Relaxed structures: TaNb3V2C6

Films of TaNb3V2C6 with (100) faces were cut to different thicknesses. Each has the bulk's composition, and bare surfaces. Indices refer to the conventional cell of the ordered crystal (C2/m). The in-plane lattice was held at the bulk's, and all atoms relaxed.

The (100) surface of TaNb3V2C6 (C2/m), 4.6 Å film, relaxed in PBEsol:
12
Lattice="3.0836 0 0 0 8.7011 0 0 0 16.1786" pbc="T T F"
C 0 2.093 6.531
C 0 6.638 6.521
Nb 0 4.368 6.636
V 0 0.014 6.845
C 1.542 0.017 8.109
Ta 1.542 2.19 8.089
C 1.542 4.362 8.07
Nb 1.542 6.54 8.089
V 0 4.365 9.334
Nb 0 0.011 9.543
C 0 2.286 9.647
C 0 6.442 9.657

The (100) surface of TaNb3V2C6 (C2/m), 9.2 Å film, relaxed in PBEsol:
24
Lattice="3.0836 0 0 0 8.7011 0 0 0 20.7863" pbc="T T F"
C 0 2.112 6.513
C 0 6.617 6.535
Nb 0 4.374 6.704
V 0 0.002 6.806
C 1.542 0.01 8.031
Ta 1.542 2.172 8.011
Nb 1.542 6.55 8.046
C 1.542 4.366 8.102
C 0 2.236 9.602
V 0 4.423 9.587
Nb 0 8.67 9.635
C 0 6.484 9.714
C 1.542 4.436 11.072
Nb 1.542 2.25 11.151
V 1.542 6.497 11.199
C 1.542 8.683 11.184
Nb 0 4.37 12.74
C 0 6.553 12.685
Ta 0 0.047 12.776
C 0 2.208 12.756
V 1.542 2.217 13.98
Nb 1.542 6.546 14.082
C 1.542 0.107 14.274
C 1.542 4.302 14.252

The (100) surface of TaNb3V2C6 (C2/m), 13.8 Å film, relaxed in PBEsol:
36
Lattice="3.0836 0 0 0 8.7011 0 0 0 25.394" pbc="T T F"
C 0 2.125 6.521
C 0 6.619 6.532
Nb 0 4.367 6.724
V 0 0.006 6.804
C 1.542 0.011 8.017
Ta 1.542 2.171 8.017
Nb 1.542 6.553 8.035
C 1.542 4.369 8.114
C 0 2.237 9.623
V 0 4.431 9.63
Nb 0 8.67 9.633
C 0 6.483 9.695
C 1.542 4.432 11.089
Nb 1.542 2.244 11.183
V 1.542 6.508 11.209
C 1.542 8.684 11.168
C 0 6.554 12.624
Ta 0 0.029 12.697
Nb 0 4.379 12.697
C 0 2.204 12.77
C 1.542 0.075 14.226
V 1.542 2.251 14.185
Nb 1.542 6.515 14.211
C 1.542 4.326 14.305
C 0 2.275 15.699
Nb 0 0.089 15.761
V 0 4.327 15.764
C 0 6.522 15.771
C 1.542 4.39 17.28
C 1.542 0.046 17.377
Nb 1.542 2.205 17.359
Ta 1.542 6.588 17.377
V 0 0.051 18.59
Nb 0 4.392 18.67
C 0 2.14 18.862
C 0 6.634 18.873
